Relaxed structures: TiSi2C3

Hydrostatic pressure was applied to TiSi2C3. The atoms and the lattice relaxed at each pressure.

TiSi2C3 (P3m1), at 5 GPa, relaxed in TM (VASP):
{"group": "P3m1", "cell": {"a": 3.112, "c": 7.799}, "sites": [["C", "1a", 0, 0, 0.0184], ["C", "1b", "1/3", "2/3", 0.6496], ["C", "1c", "2/3", "1/3", 0.3343], ["Si", "1a", 0, 0, 0.2571], ["Si", "1c", "2/3", "1/3", 0.5768], ["Ti", "1b", "1/3", "2/3", 0.9139]]}

TiSi2C3 (P3m1), at 10 GPa, relaxed in TM (VASP):
{"group": "P3m1", "cell": {"a": 3.089, "c": 7.745}, "sites": [["C", "1a", 0, 0, 0.0186], ["C", "1b", "1/3", "2/3", 0.6495], ["C", "1c", "2/3", "1/3", 0.3344], ["Si", "1a", 0, 0, 0.2572], ["Si", "1c", "2/3", "1/3", 0.5769], ["Ti", "1b", "1/3", "2/3", 0.9136]]}

TiSi2C3 (P3m1), at 20 GPa, relaxed in r2SCAN (VASP):
{"group": "P3m1", "cell": {"a": 3.058, "c": 7.658}, "sites": [["C", "1a", 0, 0, 0.0179], ["C", "1b", "1/3", "2/3", 0.6501], ["C", "1c", "2/3", "1/3", 0.3344], ["Si", "1a", 0, 0, 0.2568], ["Si", "1c", "2/3", "1/3", 0.5771], ["Ti", "1b", "1/3", "2/3", 0.9136]]}

TiSi2C3 (P3m1), at 20 GPa, relaxed in PBEsol (Quantum ESPRESSO):
{"group": "P3m1", "cell": {"a": 3.049, "c": 7.635}, "sites": [["C", "1a", 0, 0, 0.0169], ["C", "1b", "1/3", "2/3", 0.6507], ["C", "1c", "2/3", "1/3", 0.3345], ["Si", "1a", 0, 0, 0.2567], ["Si", "1c", "2/3", "1/3", 0.5779], ["Ti", "1b", "1/3", "2/3", 0.9132]]}

TiSi2C3 (P3m1), at 20 GPa, relaxed in TM (VASP):
{"group": "P3m1", "cell": {"a": 3.048, "c": 7.648}, "sites": [["C", "1a", 0, 0, 0.0187], ["C", "1b", "1/3", "2/3", 0.6494], ["C", "1c", "2/3", "1/3", 0.3346], ["Si", "1a", 0, 0, 0.2575], ["Si", "1c", "2/3", "1/3", 0.5771], ["Ti", "1b", "1/3", "2/3", 0.9128]]}
